Crystal record: Cu3SiO4 (I-42m)

The starting structure is a calculated one from the Open Quantum Materials Database.

VASP relaxed the cell in r2SCAN, with PBE PAW potentials (O, Si, Cu), a 520 eV cutoff, Gaussian smearing of 0.1 eV. A copy was also relaxed with PBEsol (VASP) and the machine-learned potential MACE-MPA-0.

Computing times, on virtual CPUs of a shared Intel Xeon server
Method | k-points | One run
r2SCAN (VASP) | 12×12×12 | not given
r2SCAN (GPAW) | 12×12×12 | 14 min on 8 CPUs
PBEsol (VASP) | 12×12×12 | not given
SCAN+rVV10 (VASP) | 12×12×12 | not given
MACE-MPA-0 | n/a | under 1 s on 1 CPU
One run is the wall time to compute the 8-atom cell from scratch, at fixed geometry with those k-points, plus any analysis of its bands, orbitals and charges, which differs between methods.

A machine-learned potential finds that this structure, once disturbed, distorts and gains at least 21 meV per atom. r2SCAN tends to overstate a metal's moments. r2SCAN often misses the gap of magnetic compounds like this one. The density of states is a broadened average over interpolated bands, and can be 20% or more from the value at the Fermi level itself. The spins were started parallel, and another order may lie lower. A review of the runs doubts the density of states from PBEsol (VASP), as the average over energy may be far from the value at the Fermi level itself, and can even change the other way.

The crystal is tetragonal (I-42m). Its primitive cell in POSCAR format:
Cu3SiO4
1.0
-2.2245 2.2245 4.456
2.2245 -2.2245 4.456
2.2245 2.2245 -4.456
O Si Cu
4 1 3
Direct
0.1812 0.608 0
0.392 0.392 0.5732
0.608 0.1812 0
0.8188 0.8188 0.4268
0.5 0.5 0
0 0 0
0.25 0.75 0.5
0.75 0.25 0.5

At 0 K, MACE-MPA-0 finds it unstable, with imaginary vibration at the zone centre (down to 78i cm⁻¹).

Property | r2SCAN | PBEsol | MACE-MPA-0
Formation energy (eV/atom) | −1.412 | −1.274 | −1.345
Spin moment per atom (μB) | 0.12 | 0.12 | n/a
Volume per atom (Å³) | 11.02 | 10.90 | 11.39
Density of states at E_F (states/eV per atom) | 0.61 | 0.71 | n/a

It has no band gap in r2SCAN, and the states at the Fermi level are mainly Cu d. Local-orbital PBEsol in the program SIESTA disagrees on the density of states at E_F, giving 0.97 states/eV per atom.